Tetragonal Hf2GeSiTe2 from first principles

The starting structure is that of ZrGeS (P4/nmm), with S replaced by Te and half of the Ge replaced by Si and Zr replaced by Hf in one ordered arrangement.

Method
Structure relaxed by PBEsol in the program GPAW. Relaxed separately: the machine-learned potential PET-MAD-S 1.6 and r2SCAN (our DFT code).

Computing times, on virtual CPUs of a shared Intel Xeon (Granite Rapids) server
Method | k-points | One run
PBEsol (GPAW) | 10×10×4 | 1.9 min on 2 CPUs
r2SCAN (our DFT code) | 10×10×4 | not given
PET-MAD-S 1.6 | n/a | under 1 s on 1 CPU
One run is the wall time to compute the 6-atom cell from scratch, at fixed geometry with those k-points, plus any analysis of its bands, orbitals and charges, which differs between methods.

The density of states is a broadened average over interpolated bands, and can be 20% or more from the value at the Fermi level itself. The orbitals' densities at the program's own Fermi level add up to more than the PBEsol density of states. Two such values in three are over 10% too low, and some by half.

Structure
data_Hf2GeSiTe2
_symmetry_space_group_name_H-M 'P-4m2'
_symmetry_Int_Tables_number 115
_cell_length_a 3.701
_cell_length_b 3.701
_cell_length_c 9.192
_cell_angle_alpha 90
_cell_angle_beta 90
_cell_angle_gamma 90
loop_
_atom_site_label
_atom_site_fract_x
_atom_site_fract_y
_atom_site_fract_z
Si1 0.5 0.5 0
Ge1 0 0 0
Te1 0 0.5 0.3638
Hf1 0.5 0 0.2283

Properties
Method | Formation energy (eV/atom) | Volume per atom (Å³) | Bulk modulus (GPa) | Density of states at E_F (states/eV per atom)
PBEsol | −0.755 | 20.98 | n/a | 0.09
PET-MAD-S 1.6 | −0.776 | 23.05 | 39 | n/a
r2SCAN | −0.770 | 23.21 | n/a | 0.22

It has no band gap in PBEsol. With 13×13×5 k-points in place of 10×10×4, PBEsol gives a density of states at E_F of 0.14 states/eV per atom.

Stability
At 0 K, PET-MAD-S 1.6 finds no imaginary vibration in a supercell of 24 atoms.